Relaxed structures: VPtS4

In VPtS4, one Pt atom in 4 was replaced by Fe or Sb. All runs used one cell of 24 atoms, in which the atoms and the lattice relaxed.

VPtS4 (P-3m1), spin-polarized, relaxed in r2SCAN+rVV10 (VASP):
{"group": "P-3m1", "cell": {"a": 3.435, "c": 10.836}, "sites": [["Pt", "1b", 0, 0, 0.5], ["S", "2d", "1/3", "2/3", 0.1246], ["S", "2d", "1/3", "2/3", 0.6194], ["V", "1a", 0, 0, 0]]}

Fe substituting for Pt in VPtS4 (P-3m1), 1 in 4, spin-polarized, relaxed in r2SCAN+rVV10 (VASP):
{"group": "P-3m1", "cell": {"a": 6.801, "c": 10.847}, "sites": [["Fe", "1b", 0, 0, 0.5], ["Pt", "3f", 0, 0.5, 0.5], ["S", "2d", "1/3", "2/3", 0.126], ["S", "2d", "1/3", "2/3", 0.6207], ["S", "6i", 0.1608, 0.3216, 0.3828], ["S", "6i", 0.1667, 0.3333, 0.8743], ["V", "1a", 0, 0, 0], ["V", "3e", 0, 0.5, 0]]}

Fe substituting for Pt in VPtS4 (P-3m1), 1 in 4, spin-polarized, relaxed in rev-vdW-DF2 (VASP):
{"group": "P-3m1", "cell": {"a": 6.808, "c": 10.471}, "sites": [["Fe", "1b", 0, 0, 0.5], ["Pt", "3f", 0, 0.5, 0.5], ["S", "2d", "1/3", "2/3", 0.1304], ["S", "2d", "1/3", "2/3", 0.6258], ["S", "6i", 0.1593, 0.3186, 0.3786], ["S", "6i", 0.1666, 0.3331, 0.8698], ["V", "1a", 0, 0, 0], ["V", "3e", 0, 0.5, 0]]}

Sb substituting for Pt in VPtS4 (P-3m1), 1 in 4, spin-polarized, relaxed in r2SCAN+rVV10 (VASP):
{"group": "P-3m1", "cell": {"a": 6.926, "c": 10.775}, "sites": [["Pt", "3f", 0, 0.5, 0.5], ["S", "2d", "1/3", "2/3", 0.1227], ["S", "2d", "1/3", "2/3", 0.6209], ["S", "6i", 0.1666, 0.3332, 0.8754], ["S", "6i", 0.1748, 0.3495, 0.3739], ["Sb", "1b", 0, 0, 0.5], ["V", "1a", 0, 0, 0], ["V", "3e", 0, 0.5, 0]]}

Sb substituting for Pt in VPtS4 (P-3m1), 1 in 4, spin-polarized, relaxed in rev-vdW-DF2 (VASP):
{"group": "P-3m1", "cell": {"a": 6.932, "c": 10.644}, "sites": [["Pt", "3f", 0, 0.5, 0.5], ["S", "2d", "1/3", "2/3", 0.1241], ["S", "2d", "1/3", "2/3", 0.6237], ["S", "6i", 0.1666, 0.3332, 0.8737], ["S", "6i", 0.1756, 0.3512, 0.3705], ["Sb", "1b", 0, 0, 0.5], ["V", "1a", 0, 0, 0], ["V", "3e", 0, 0.5, 0]]}
